MoMnAs (P4/nmm)

This crystal was derived from CrMnAs (P4/nmm) by replacing Cr by Mo.

Method
The geometry is from PBEsol (VASP, 520 eV cutoff) under symmetry constraints. Values from the machine-learned potential PET-OMat-S follow a separate relaxation.

Computing times, on virtual CPUs of a shared Intel Xeon server
Method | k-points | One run
PBEsol (VASP) | 11×11×7 | not given
revTPSS (VASP) | 11×11×7 | not given
PET-OMat-S | n/a | under 1 s on 1 CPU
PBEsol+DMFT (w2dynamics) | 12×12×8 | 12 min on 8 CPUs
One run is the wall time to compute the 6-atom cell from scratch, at fixed geometry with those k-points, plus any analysis of its bands, orbitals and charges, which differs between methods. DMFT's k-points and times are for primitive cells, which can have fewer atoms, and one run covers its bands and all the iterations of its loop.

PBEsol: This metal's shear constants change too much with the k-mesh or smearing to give. The formation energy's elemental references include antiferromagnetic fcc Mn. The anisotropy is the energy with the spins across an axis, as a mean over such directions, less that with them along it. Here that axis is the crystal's main axis of symmetry. It is the spin-orbit part alone, with no dipolar or shape energy, for a perfectly ordered crystal at 0 K, from the magnetic force theorem on a finer k-mesh than the one listed (in the first method, 17×17×10). In tests on 17 metals, PBEsol gave the measured sign for 16, but came within a factor of two for only 10. Bulk MoMnAs was computed with parallel spins. At its relaxed geometry under PBEsol, the lower of two antiparallel starts ends about 110 meV per magnetic atom lower, so the moment, gap and stability given are not the ground state's.

Structure
The crystal is tetragonal (P4/nmm). Its primitive cell in POSCAR format:
MoMnAs
1.0
3.7352 0 0
0 3.7352 0
0 0 6.4074
Mo Mn As
2 2 2
Direct
0 0 0
0.5 0.5 0
0.5 0 0.3184
0 0.5 0.6816
0.5 0 0.7003
0 0.5 0.2997

Properties
Property | Method and value
Formation energy (eV/atom) | PBEsol gives −0.016, PET-OMat-S gives −0.052
Spin moment per atom (μB) | PBEsol gives 0.88
Volume per atom (Å³) | PBEsol gives 14.90, PET-OMat-S gives 15.62
Magnetocrystalline anisotropy (positive for an easy axis), in meV/atom | PBEsol gives −0.170

It has no band gap in PBEsol, and the states at the Fermi level are mainly Mn d and Mo d. RevTPSS in the program VASP disagrees on the spin moment per atom, giving 1.12 μB. Dynamical mean-field theory (PBEsol+DMFT in w2dynamics; U = 6 eV and J = 0.76 eV on Mn d; U = 3.2 eV and J = 0.53 eV on Mo d; a static U of 2 eV on As p) describes the paramagnet at 600 K. Such results depend on U and J, and some true Mott insulators stay metals. The paramagnet is a bad metal, in which d electrons of Mn scatter too strongly to form quasiparticles, so it has no mass enhancement. It has unscreened d moments of up to 2.9 μB.

Stability
At 0 K, PBEsol finds no imaginary vibration at the zone centre, though PET-OMat-S finds it unstable, with imaginary vibration in a supercell of 48 atoms (down to 50i cm⁻¹).